Relaxed structures: VC

In VC, every V atom was replaced by Ti, Fe, Zr or Nb. Each began in the structure of VC, and the atoms and the lattice relaxed within its symmetry.

VC (Fm-3m), relaxed in WC (Quantum ESPRESSO):
{"group": "Fm-3m", "cell": {"a": 4.125}, "sites": [["C", "4b", 0, 0, 0.5], ["V", "4a", 0, 0, 0]]}

VC (Fm-3m), relaxed in optB88-vdW (CP2K):
{"group": "Fm-3m", "cell": {"a": 4.168}, "sites": [["C", "4b", 0, 0, 0.5], ["V", "4a", 0, 0, 0]]}

NbC (Fm-3m), held on the lattice of VC, relaxed in r2SCAN (VASP):
{"group": "Fm-3m", "cell": {"a": 4.149}, "sites": [["C", "4b", 0, 0, 0.5], ["Nb", "4a", 0, 0, 0]]}

NbC (Fm-3m), held on the lattice of VC, relaxed in SCAN (GPAW):
{"group": "Fm-3m", "cell": {"a": 4.15}, "sites": [["C", "4b", 0, 0, 0.5], ["Nb", "4a", 0, 0, 0]]}
